Relaxed structures: Zr2PtNiGe4

In Zr2PtNiGe4, a fraction x of the Pt atoms was replaced by Ir. Every composition used one cell of 16 atoms with 2 of these sites, and the atoms and the lattice relaxed.

Zr2PtNiGe4 (Pm), relaxed in PBEsol (VASP):
{"group": "Pm", "cell": {"a": 5.626, "b": 3.797, "c": 6.371, "beta": 90.55}, "sites": [["Ge", "1a", 0.1133, 0, 0.6673], ["Ge", "1a", 0.3374, 0, 0.2606], ["Ge", "1b", 0.6351, 0.5, 0.7486], ["Ge", "1b", 0.9238, 0.5, 0.328], ["Ni", "1b", 0.3069, 0.5, 0.4958], ["Pt", "1a", 0.6997, 0, 0.4962], ["Zr", "1a", 0.7629, 0, 0.0258], ["Zr", "1b", 0.2208, 0.5, 0.9778]]}

Zr2IrNiGe4 (Pm), relaxed in PBEsol (VASP):
{"group": "Pm", "cell": {"a": 5.698, "b": 3.757, "c": 6.308, "beta": 90.33}, "sites": [["Ge", "1a", 0.6485, 0, 0.2583], ["Ge", "1a", 0.9036, 0, 0.6616], ["Ge", "1b", 0.0758, 0.5, 0.3361], ["Ge", "1b", 0.3626, 0.5, 0.7451], ["Ir", "1a", 0.3092, 0, 0.4981], ["Ni", "1b", 0.6933, 0.5, 0.4989], ["Zr", "1a", 0.228, 0, 0.0252], ["Zr", "1b", 0.7789, 0.5, 0.9767]]}
